Relaxed structures: Na6ZnSn2

The amount of Sb in Na6ZnSn2 was varied, by putting it in place of one Sn atom in cells of 36 and 18 atoms. In each cell the atoms and the lattice relaxed.

Na6ZnSn2 (C2/m), relaxed in LDA (CP2K):
{"group": "C2/m", "cell": {"a": 9.763, "b": 5.361, "c": 9.06, "beta": 97.57}, "sites": [["Na", "4i", 0.0276, 0.5, 0.7174], ["Na", "4i", 0.1716, 0, 0.5972], ["Na", "4i", 0.2026, 0.5, 0.0607], ["Sn", "4i", 0.1451, 0, 0.2528], ["Zn", "2a", 0, 0, 0]]}

Sb substituting for Sn in Na6ZnSn2 (C2/m), 12.5% Sb, relaxed in r2SCAN (our DFT code):
36
Lattice="1.3106 5.4409 -9.2282 1.3106 -5.4409 -9.2282 -9.9905 5.4409 -0.0354" pbc="T T T"
Sb -6.2 5.441 -16.213
Sn -1.267 2.712 -16.149
Na 0.173 0 -14.684
Na -4.597 2.659 -14.696
Na -1.405 2.723 -12.992
Na -6.44 5.441 -13.022
Na -3.003 0 -11.823
Na -8.016 2.718 -11.788
Na -3.046 5.441 -11.797
Na -8.016 8.164 -11.788
Sn 0.228 0 -11.562
Sn -4.796 2.716 -11.556
Na -0.642 -2.693 -9.858
Na -5.545 0 -9.855
Na -0.642 2.693 -9.858
Na -5.651 5.441 -9.913
Zn 1.303 0 -9.228
Zn -3.681 2.739 -9.245
Zn -3.681 8.143 -9.245
Na -1.802 5.441 -8.675
Na -1.759 0 -8.621
Na -6.727 2.751 -8.644
Na -6.727 8.131 -8.644
Sn -2.577 2.728 -6.921
Sn -7.599 5.441 -6.929
Na -4.374 5.441 -6.771
Na 0.642 -2.736 -6.668
Na 0.642 2.736 -6.668
Na -4.299 0 -6.643
Na -0.924 0 -5.482
Na -5.908 2.782 -5.468
Na -2.716 2.718 -3.764
Na -7.706 5.441 -3.763
Sn -1.111 0 -2.297
Sn -6.107 2.725 -2.328
Zn -9.983 5.441 -0.068

Sb substituting for Sn in Na6ZnSn2 (C2/m), 12.5% Sb, relaxed in PBE (our DFT code):
36
Lattice="1.3382 5.4946 -9.2882 1.3382 -5.4946 -9.2882 -10.1086 5.4946 -0.0225" pbc="T T T"
Sb -6.214 5.495 -16.301
Sn -1.227 2.74 -16.237
Na 0.196 0 -14.786
Na -4.621 2.692 -14.795
Na -1.42 2.751 -13.056
Na -6.517 5.495 -13.093
Na -3.057 0 -11.95
Na -8.127 2.746 -11.901
Na -3.097 5.495 -11.91
Na -8.127 8.243 -11.901
Sn 0.204 0 -11.646
Sn -4.878 2.741 -11.635
Na -0.603 -2.723 -9.885
Na -5.565 0 -9.876
Na -0.603 2.723 -9.885
Na -5.681 5.495 -9.945
Zn 1.329 0 -9.288
Zn -3.707 2.773 -9.304
Zn -3.707 8.217 -9.304
Na -1.804 0 -8.709
Na -6.817 2.777 -8.717
Na -1.821 5.495 -8.748
Na -6.817 8.212 -8.717
Sn -7.65 5.495 -6.951
Sn -2.565 2.755 -6.949
Na -4.394 5.495 -6.769
Na 0.688 -2.774 -6.655
Na 0.688 2.774 -6.655
Na -4.31 0 -6.62
Na -0.906 0 -5.537
Na -5.959 2.802 -5.507
Na -2.758 2.744 -3.768
Na -7.808 5.495 -3.76
Sn -1.154 0 -2.328
Sn -6.216 2.753 -2.347
Zn -10.095 5.495 -0.058

Sb substituting for Sn in Na6ZnSn2 (C2/m), 25% Sb, relaxed in r2SCAN (our DFT code):
18
Lattice="0 -5.4185 0 -4.982 -2.7093 -0.0109 2.6384 0 -18.5111" pbc="T T T"
Zn 2.603 -5.419 -18.492
Na -0.517 -5.419 -18.009
Sb -1.199 -2.709 -16.165
Na 1.991 -2.709 -15.976
Na 0.351 -5.419 -14.676
Na -1.402 -2.709 -12.936
Na -3.006 -5.419 -11.784
Sn 0.21 -5.419 -11.586
Na -0.574 -2.709 -9.826
Zn -3.649 -2.709 -9.284
Na -1.728 -5.419 -8.632
Sn -2.574 -2.709 -6.954
Na 0.655 -2.709 -6.675
Na -0.943 -5.419 -5.508
Na -2.689 -2.709 -3.834
Na -4.31 -5.419 -2.617
Sn -1.069 -5.419 -2.304
Na -1.919 -2.709 -0.693

Sb substituting for Sn in Na6ZnSn2 (C2/m), 25% Sb, relaxed in PBE (our DFT code):
18
Lattice="0 -5.476 0 -5.0476 -2.738 0.0003 2.7147 0 -18.6543" pbc="T T T"
Zn 2.682 -5.476 -18.644
Na -0.488 -5.476 -18.156
Sb -1.148 -2.738 -16.291
Na 2.077 -2.738 -16.004
Na 0.388 -5.476 -14.791
Na -1.412 -2.738 -13.027
Na -3.059 -5.476 -11.924
Sn 0.196 -5.476 -11.677
Na -0.537 -2.738 -9.872
Zn -3.675 -2.738 -9.342
Na -1.762 -5.476 -8.732
Sn -2.545 -2.738 -6.988
Na 0.72 -2.738 -6.684
Na -0.921 -5.476 -5.569
Na -2.727 -2.738 -3.842
Na -4.392 -5.476 -2.685
Sn -1.123 -5.476 -2.33
Na -1.911 -2.738 -0.655
